Cubic Y3Fe6Al2 from first principles

The starting structure is that of Sm3Ni6Al2 (Im-3m), with Ni replaced by Fe, and Sm replaced by Y.

Method
VASP relaxed the atoms and the lattice in PBE, with PBE PAW potentials (Al, Fe_pv, Y_sv), a 520 eV cutoff, Gaussian smearing of 0.1 eV and 4×4×4 k-points along the computed cell's own vectors. The spins are collinear and spin–orbit coupling is left out, so no moment has an orbital part. An atom's moment is the part within a sphere round it, so the atoms' moments needn't add up to the cell's. In a test, such moments on V to Ni lay typically 0.2 to 0.4 μB from measured ordered moments. In a test, a search of spin orders like the one below ended with antiparallel spins for three in four known antiferromagnets, and with parallel ones for seven in eight ferromagnets.

Computing times, on virtual CPUs of a shared server
Method | k-points | Work | Runs | Total CPU time
PBE (VASP) | 4×4×4 | 1 cell of 22 atoms, relaxed | 4 | 9.8 h
A total includes any relaxation, mostly from another method's geometry, and further runs for band edges, spin states, other properties or references, whose cells and meshes can differ.

The PBE formation energy is against the pure elements, each relaxed by the same method, and has no fitted corrections. In a test on known compounds, such values lay typically 0.05 eV per atom from measured enthalpies, and over 0.18 in one case of ten. It doesn't show whether the crystal is stable against other compounds.

Results
Property | Method and value
Net spin moment of the 22-atom cell | PBE gives 20.36 μB
Formation energy | PBE gives −0.184 eV/atom
Volume | PBE gives 16.64 Å³ per atom

In PBE the state given has parallel spins, and no gap or one of under 0.1 eV. Its spins started with sizes of 3 μB on Fe. The crystal was first relaxed from a start with parallel spins, and two other patterns of signs were then tried at that geometry. The first state is the one given. The nearest other had antiparallel spins that cancel, and lay 141 meV per atom of Fe above it. An order that wasn't tried may lie lower. The relaxation kept the symmetry of the atoms and their starting spins. Any distortions of under 0.02 Å were then averaged out.

Structure
The crystal is cubic, Im-3m (No. 229), with a = 9.013 Å. These and the sites are of the conventional cell, and the computed one has 22 atoms.

Element | Site | Position | Spin moment in PBE (μB)
Al | 8c | 1/4, 1/4, 1/4 | −0.07
Fe | 24h | 0, 0.3370, 0.3370 | 1.96
Y | 12e | 0, 0, 0.2856 | −0.27